Relaxed structures: SnGe2SiO8

In SnGe2SiO8, every Sn atom was replaced by Ti, Zr or Hf. Each began in the structure of SnGe2SiO8, and the atoms and the lattice relaxed within its symmetry.

TiGe2SiO8 (Cmmm), relaxed in PBEsol (Quantum ESPRESSO):
{"group": "Cmmm", "cell": {"a": 6.199, "b": 6.245, "c": 5.717}, "sites": [["Ge", "4k", 0, 0, 0.2559], ["O", "4i", 0, 0.1895, 0], ["O", "4j", 0, 0.2037, 0.5], ["O", "8o", 0.1907, 0.5, 0.2678], ["Si", "2c", 0, 0.5, 0.5], ["Ti", "2b", 0, 0.5, 0]]}

ZrGe2SiO8 (Cmmm), relaxed in r2SCAN (VASP):
{"group": "Cmmm", "cell": {"a": 6.204, "b": 6.42, "c": 5.907}, "sites": [["Ge", "4k", 0, 0, 0.2631], ["O", "4i", 0, 0.1789, 0], ["O", "4j", 0, 0.2032, 0.5], ["O", "8o", 0.195, 0.5, 0.2818], ["Si", "2c", 0, 0.5, 0.5], ["Zr", "2b", 0, 0.5, 0]]}

TiGe2SiO8 (Cmmm), held on the lattice of SnGe2SiO8, relaxed in r2SCAN (VASP):
{"group": "Cmmm", "cell": {"a": 6.218, "b": 6.337, "c": 5.847}, "sites": [["Ge", "4k", 0, 0, 0.2568], ["O", "4i", 0, 0.1881, 0], ["O", "4j", 0, 0.2022, 0.5], ["O", "8o", 0.1901, 0.5, 0.269], ["Si", "2c", 0, 0.5, 0.5], ["Ti", "2b", 0, 0.5, 0]]}

TiGe2SiO8 (Cmmm), held on the lattice of SnGe2SiO8, relaxed in PBEsol (Quantum ESPRESSO):
{"group": "Cmmm", "cell": {"a": 6.234, "b": 6.34, "c": 5.865}, "sites": [["Ge", "4k", 0, 0, 0.2563], ["O", "4i", 0, 0.1888, 0], ["O", "4j", 0, 0.2022, 0.5], ["O", "8o", 0.189, 0.5, 0.2679], ["Si", "2c", 0, 0.5, 0.5], ["Ti", "2b", 0, 0.5, 0]]}
